Relaxed structures: Mg3ZnO4

One point defect at a time was put into Mg3ZnO4: Mg vacancy (site 2 of 2); O interstitial. The perfect cell has 32 atoms. Its lattice was held, and the atoms relaxed.

A neutral Mg vacancy (site 2 of 2) in Mg3ZnO4 (R-3m), 32-atom cell, spin-polarized, relaxed in PBE (VASP):
{"group": "R-3m", "cell": {"a": 6.044, "c": 29.548}, "sites": [["Mg", "6c", 0, 0, 0.2481], ["Mg", "9e", 0, 0.5, 0], ["Mg", "18h", 0.0053, 0.5026, 0.7471], ["O", "6c", 0, 0, 0.123], ["O", "6c", 0, 0, 0.3748], ["O", "18h", 0.0015, 0.5008, 0.1242], ["O", "18h", 0.0173, 0.5087, 0.377], ["Zn", "3b", 0, 0, 0.5], ["Zn", "9d", 0, 0.5, 0.5]]}
